Relaxed structures: Ba3Ag2Zn4

Films of Ba3Ag2Zn4 were cut with (001) or (110) faces. Each has the bulk's composition, and bare surfaces. Indices refer to the conventional cell of the ordered crystal (C2/m). On the hexagonal axes of the simpler crystal in which Zn and Ag aren't told apart, (001) is of the type {10-11} and (110) is of the type {21-31}. The in-plane lattice was held at the bulk's, and all atoms relaxed.

Ba3Ag2Zn4 (C2/m), relaxed in PBEsol (VASP):
{"group": "C2/m", "cell": {"a": 11.882, "b": 4.634, "c": 9.144, "beta": 103.67}, "sites": [["Ag", "4i", 0.1107, 0.5, 0.2757], ["Ba", "2a", 0, 0, 0], ["Ba", "4i", 0.1679, 0.5, 0.6656], ["Zn", "4i", 0.0524, 0, 0.3883], ["Zn", "4i", 0.225, 0.5, 0.0532]]}

The (001) surface of Ba3Ag2Zn4 (C2/m), 8.9 Å film, relaxed in r2SCAN (VASP):
9
Lattice="4.6808 0 0 -2.3404 6.0814 0 0 0 19.889" pbc="T T F"
Zn 0 2.208 6.616
Ba 0 5.687 6.889
Ag 2.34 3.125 7.417
Zn 2.34 4.94 9.427
Ba 0 2.233 9.945
Zn 0 5.608 10.462
Ag 2.34 1.341 12.472
Ba 2.34 4.86 13
Zn 0 2.258 13.273

The (001) surface of Ba3Ag2Zn4 (C2/m), 8.9 Å film, relaxed in PBEsol (VASP):
9
Lattice="4.6341 0 0 -2.3171 5.9421 0 0 0 19.889" pbc="T T F"
Zn 0 2.066 6.67
Ba 0 5.478 6.958
Ag 2.317 2.985 7.462
Zn 2.317 4.801 9.438
Ba 0 2.182 9.945
Zn 0 5.505 10.451
Ag 2.317 1.379 12.427
Ba 2.317 4.828 12.931
Zn 0 2.298 13.219

The (110) surface of Ba3Ag2Zn4 (C2/m), 8.6 Å film, relaxed in r2SCAN (VASP):
18
Lattice="9.2844 0.0894 0 -1.3861 6.3673 0 0 0 20.6689" pbc="T T F"
Ag 2.113 0.268 6.707
Ba 5.566 1.073 6.71
Zn 8.998 1.368 7.122
Zn 4.469 4.235 8.071
Ba 7.906 4.54 8.171
Zn 2.194 5.329 8.455
Zn 7.88 1.181 9.398
Ba 2.15 1.951 9.518
Ag 5.59 2.491 9.831
Ag 0.872 4.99 10.838
Ba 4.312 5.53 11.151
Zn 7.865 6.39 11.271
Zn 4.268 2.152 12.214
Ba 7.84 3.031 12.497
Zn 1.992 3.246 12.598
Zn 6.747 6.202 13.547
Ba 2.282 0.041 13.959
Ag 5.734 0.846 13.962

The (110) surface of Ba3Ag2Zn4 (C2/m), 8.6 Å film, relaxed in PBEsol (VASP):
18
Lattice="9.1433 0.015 0 -1.4146 6.2191 0 0 0 20.6689" pbc="T T F"
Ag 2.113 0.278 6.714
Ba 5.492 1.048 6.742
Zn -0.264 1.286 7.122
Zn 4.42 4.151 8.109
Ba 7.783 4.39 8.238
Zn 2.136 5.22 8.487
Zn 7.733 1.065 9.381
Ba 2.097 1.904 9.502
Ag 5.466 2.364 9.819
Ag 0.84 4.88 10.85
Ba 4.208 5.34 11.167
Zn 7.715 6.194 11.288
Zn 4.17 2.024 12.182
Ba 7.665 2.87 12.431
Zn 1.885 3.093 12.56
Zn 6.569 5.959 13.546
Ba 0.814 6.196 13.927
Ag 5.607 0.747 13.955
